Crystal record: W2Ru2GeSi7 (P4mm)

W2Ru2GeSi7 was modelled from W2Mo2GeSi7 (P4mm; itself made from WMoSi4 by substitution) by replacing Mo by Ru.

r2SCAN: meta-GGA DFT, gave the structure
PBEsol: plane-wave DFT, relaxed for itself
MACE-MPA-0: machine-learned potential, relaxed for itself

Computing times, on virtual CPUs of a shared AMD EPYC server
Method | k-points | One run
r2SCAN | 10×10×2 | 2.7 min on 1 CPU
PBEsol | 10×10×2 | 98 s on 1 CPU
r2SCAN+D3(BJ)-ATM | 10×10×2 | 1.7 min on 1 CPU
MACE-MPA-0 | n/a | under 1 s on 1 CPU
One run is the wall time to compute the 12-atom cell from scratch, at fixed geometry with those k-points, plus any analysis of its bands, orbitals and charges, which differs between methods.

A machine-learned potential finds that this structure, once disturbed, distorts and gains at least 20 meV per atom. The spins were started parallel, and another order may lie lower.

The crystal is tetragonal (P4mm). Its primitive cell in extended XYZ format, in Å:
12
Lattice="3.2333 0 0 0 3.2333 0 0 0 15.3935" pbc="T T T"
Si 1.617 1.617 1.206
Si 0 0 2.492
Si 1.617 1.617 6.526
Si 1.617 1.617 8.964
Si 0 0 12.848
Si 0 0 10.263
Si 1.617 1.617 14.155
Ge 0 0 5.143
Ru 0 0 15.366
Ru 0 0 7.756
W 1.617 1.617 3.782
W 1.617 1.617 11.557

At 0 K, PBEsol finds no imaginary vibration at the zone centre, though MACE-MPA-0 finds it unstable, with imaginary vibration in a supercell of 48 atoms (down to 96i cm⁻¹).

Property | r2SCAN | PBEsol | MACE-MPA-0
Formation energy (eV/atom) | −0.206 | −0.343 | −0.210
Spin moment per atom (μB) | 0.03 | 0.02 | n/a
Volume per atom (Å³) | 13.41 | 13.34 | 13.50
Bulk modulus (GPa) | n/a | 217 | 215

It has no band gap in r2SCAN, and the states at the Fermi level are mainly Ru d. The hybrid HSE06 in a DFT program has no result, as its electronic state failed the program's own checks. The hybrid HSEsol in a DFT program has no result, as its electronic state failed the program's own checks.